Relaxed structures: SnReS3Se

In SnReS3Se, every Sn atom was replaced by V, Ta or W. Each began in the structure of SnReS3Se, and the atoms and the lattice relaxed within its symmetry.

VReS3Se (P3m1), spin-polarized, unstable to distortion according to a learned potential, relaxed in PBE+D3(BJ):
{"group": "P3m1", "cell": {"a": 3.17, "c": 23.301}, "sites": [["Re", "1c", "2/3", "1/3", 0.3742], ["Re", "1c", "2/3", "1/3", 0.8775], ["S", "1a", 0, 0, 0.4388], ["S", "1a", 0, 0, 0.8118], ["S", "1a", 0, 0, 0.9435], ["S", "1c", "2/3", "1/3", 0.0589], ["S", "1c", "2/3", "1/3", 0.184], ["S", "1c", "2/3", "1/3", 0.6951], ["Se", "1a", 0, 0, 0.2977], ["Se", "1c", "2/3", "1/3", 0.5631], ["V", "1a", 0, 0, 0.1217], ["V", "1a", 0, 0, 0.6338]]}

VReS3Se (P3m1), held on the lattice of SnReS3Se, spin-polarized, relaxed in PBE+D3(BJ):
{"group": "P3m1", "cell": {"a": 3.446, "c": 23.677}, "sites": [["Re", "1c", "2/3", "1/3", 0.3729], ["Re", "1c", "2/3", "1/3", 0.8773], ["S", "1a", 0, 0, 0.4312], ["S", "1a", 0, 0, 0.818], ["S", "1a", 0, 0, 0.9369], ["S", "1c", "2/3", "1/3", 0.0642], ["S", "1c", "2/3", "1/3", 0.1833], ["S", "1c", "2/3", "1/3", 0.6899], ["Se", "1a", 0, 0, 0.3057], ["Se", "1c", "2/3", "1/3", 0.5647], ["V", "1a", 0, 0, 0.1234], ["V", "1a", 0, 0, 0.6325]]}
